Zr2CoGe4 (Cmcm)

The starting structure is that of Zr2CuGe4 (Cmcm), with Cu replaced by Co.

VASP relaxed the atoms and the lattice in PBE, with PBE PAW potentials (Co, Ge_d, Zr_sv), a 520 eV cutoff, Gaussian smearing of 0.1 eV and 7×7×7 k-points along the computed cell's own vectors. The spins are collinear and spin–orbit coupling is left out, so no moment has an orbital part. An atom's moment is the part within a sphere round it, so the atoms' moments needn't add up to the cell's.

Computing times, on virtual CPUs of a shared Intel Xeon server
Method | k-points | Work | Runs | Total CPU time
PBE (VASP) | 7×7×7 | 1 cell of 14 atoms, relaxed | 6 | 11 h
A total includes any relaxation, mostly from another method's geometry, and further runs for band edges, spin states, other properties or references, whose cells and meshes can differ.

The PBE formation energy is against the pure elements, each relaxed by the same method, and has no fitted corrections. In a test on known compounds, such values lay typically 0.05 eV per atom from measured enthalpies, and over 0.18 in one case of ten. It doesn't show whether the crystal is stable against other compounds.

The crystal is orthorhombic (Cmcm). Its 14-atom cell in fractional coordinates:
a, b, c = 3.81, 3.827, 16.629 Å; α, β, γ = 83.39°, 90°, 90°
Co 0.75 0.2501 0.4998
Co 0.25 0.7499 0.5002
Ge 0.25 0.885 0.2299
Ge 0.75 0.115 0.7701
Ge 0.25 0.2076 0.5848
Ge 0.75 0.7924 0.4152
Ge 0.75 0.5276 0.9448
Ge 0.25 0.4724 0.0552
Ge 0.75 0.3851 0.2299
Ge 0.25 0.6149 0.7701
Zr 0.25 0.3184 0.3632
Zr 0.75 0.6816 0.6368
Zr 0.25 0.048 0.904
Zr 0.75 0.952 0.096

Spin moments in μB, in the same order of atoms:
PBE: 0.00 0.00 0.00 0.00 0.00 0.00 0.00 0.00 0.00 0.00 0.00 0.00 0.00 0.00

Net spin moment of the 14-atom cell: PBE gives 0.00 μB
Formation energy: PBE gives −0.577 eV/atom
Volume: PBE gives 17.21 Å³ per atom

In PBE the state given has no atom with a moment of 0.1 μB or more, and no gap or one of under 0.1 eV. Its spins started with sizes of 2.5 μB on Co. The crystal was first relaxed from a start with parallel spins, and two other patterns of signs were then tried at that geometry. Both ended with much the same moments as the first. An order that wasn't tried may lie lower. The relaxation kept the symmetry of the atoms and their starting spins. Any distortions of under 0.02 Å were then averaged out.